La2CdSn (Amm2)

This crystal was derived from La2CdSi (Amm2; itself made from GdGa by substitution) by replacing Si by Sn.

How was it computed?
We optimised the atoms and lattice with plane-wave PBE in Quantum ESPRESSO, keeping the symmetry. We then ran r2SCAN (VASP) on the result.

Computing times, on virtual CPUs of a shared server
Method | k-points | One run
PBE (Quantum ESPRESSO) | 8×9×9 | 5.9 min on 8 CPUs
r2SCAN (VASP) | 8×9×9 | not given
One run is the wall time to compute the 4-atom cell from scratch, at fixed geometry with those k-points, plus any analysis of its bands, orbitals and charges, which differs between methods.

The density of states is a broadened average over interpolated bands, and can be 20% or more from the value at the Fermi level itself. The Fermi velocity is from interpolated bands, which at times puts it 10 to 20% too low.

Where are the atoms?
The crystal is orthorhombic (Amm2). Its primitive cell in JSON:
{"lattice_angstrom": [[4.6132, 0.0, 0.0], [0.0, 2.3267, 6.0217], [0.0, -2.3267, 6.0217]], "species": ["Sn", "Cd", "La", "La"], "fractional": [[0.0, 0.0794, 0.0794], [0.5, 0.9218, 0.9218], [0.0, 0.3587, 0.3587], [0.5, 0.6401, 0.6401]]}

What does the calculation predict?
Method | Formation energy (eV/atom) | Volume per atom (Å³) | Density of states at E_F (states/eV per atom) | Mean Fermi velocity (10⁵ m/s)
PBE | −0.545 | 32.32 | 1.33 | 1.8
r2SCAN | n/a | n/a | 1.16 | 1.9

It has no band gap in PBE, and the states at the Fermi level are mainly La d. PBEsol in the program GPAW has no result, as it didn't converge within the allowed steps. The machine-learned potential PET-OMAD-S has no result, as its relaxation didn't settle in 90 steps.